Relaxed structures: Mg4ZnO5

In Mg4ZnO5, every Zn atom was replaced by Cd or Hg. Each began in the structure of Mg4ZnO5, and the atoms and the lattice relaxed within its symmetry.

Mg4ZnO5 (C2/m), relaxed in r2SCAN (VASP):
{"group": "C2/m", "cell": {"a": 9.876, "b": 2.98, "c": 7.294, "beta": 119.54}, "sites": [["Mg", "4i", 0.0984, 0.5, 0.3981], ["Mg", "4i", 0.2016, 0, 0.7995], ["O", "2c", 0, 0, 0.5], ["O", "4i", 0.103, 0.5, 0.8974], ["O", "4i", 0.2016, 0, 0.3035], ["Zn", "2a", 0, 0, 0]]}

Mg4ZnO5 (C2/m), relaxed in SG4 (VASP):
{"group": "C2/m", "cell": {"a": 9.896, "b": 2.987, "c": 7.308, "beta": 119.53}, "sites": [["Mg", "4i", 0.098, 0.5, 0.3975], ["Mg", "4i", 0.202, 0, 0.7996], ["O", "2c", 0, 0, 0.5], ["O", "4i", 0.103, 0.5, 0.8976], ["O", "4i", 0.2015, 0, 0.3035], ["Zn", "2a", 0, 0, 0]]}

Mg4CdO5 (C2/m), relaxed in PBEsol (VASP):
{"group": "C2/m", "cell": {"a": 10.16, "b": 3.047, "c": 7.537, "beta": 119.55}, "sites": [["Cd", "2a", 0, 0, 0], ["Mg", "4i", 0.0979, 0.5, 0.4026], ["Mg", "4i", 0.1997, 0, 0.7935], ["O", "2c", 0, 0, 0.5], ["O", "4i", 0.1097, 0.5, 0.8849], ["O", "4i", 0.2069, 0, 0.3144]]}

Mg4CdO5 (C2/m), relaxed in SG4 (VASP):
{"group": "C2/m", "cell": {"a": 10.156, "b": 3.045, "c": 7.536, "beta": 119.55}, "sites": [["Cd", "2a", 0, 0, 0], ["Mg", "4i", 0.0979, 0.5, 0.4025], ["Mg", "4i", 0.1998, 0, 0.7934], ["O", "2c", 0, 0, 0.5], ["O", "4i", 0.1099, 0.5, 0.8847], ["O", "4i", 0.207, 0, 0.3146]]}

Mg4HgO5 (C2/m), relaxed in SG4 (VASP):
{"group": "C2/m", "cell": {"a": 10.251, "b": 3.062, "c": 7.654, "beta": 119.92}, "sites": [["Hg", "2a", 0, 0, 0], ["Mg", "4i", 0.0952, 0.5, 0.4015], ["Mg", "4i", 0.201, 0, 0.7911], ["O", "2c", 0, 0, 0.5], ["O", "4i", 0.1136, 0.5, 0.8764], ["O", "4i", 0.2078, 0, 0.3196]]}

Mg4CdO5 (C2/m), held on the lattice of Mg4ZnO5, relaxed in r2SCAN (VASP):
{"group": "C2/m", "cell": {"a": 9.876, "b": 2.98, "c": 7.295, "beta": 119.54}, "sites": [["Cd", "2a", 0, 0, 0], ["Mg", "4i", 0.0971, 0.5, 0.4022], ["Mg", "4i", 0.2009, 0, 0.7932], ["O", "2c", 0, 0, 0.5], ["O", "4i", 0.1114, 0.5, 0.8848], ["O", "4i", 0.2071, 0, 0.3161]]}

Mg4CdO5 (C2/m), held on the lattice of Mg4ZnO5, relaxed in PBEsol (VASP):
{"group": "C2/m", "cell": {"a": 9.9, "b": 2.989, "c": 7.312, "beta": 119.53}, "sites": [["Cd", "2a", 0, 0, 0], ["Mg", "4i", 0.0968, 0.5, 0.4014], ["Mg", "4i", 0.2014, 0, 0.7937], ["O", "2c", 0, 0, 0.5], ["O", "4i", 0.1114, 0.5, 0.8855], ["O", "4i", 0.2069, 0, 0.3158]]}

Mg4CdO5 (C2/m), held on the lattice of Mg4ZnO5, relaxed in SG4 (VASP):
{"group": "C2/m", "cell": {"a": 9.896, "b": 2.987, "c": 7.308, "beta": 119.53}, "sites": [["Cd", "2a", 0, 0, 0], ["Mg", "4i", 0.0967, 0.5, 0.4013], ["Mg", "4i", 0.2015, 0, 0.7936], ["O", "2c", 0, 0, 0.5], ["O", "4i", 0.1116, 0.5, 0.8853], ["O", "4i", 0.207, 0, 0.3161]]}
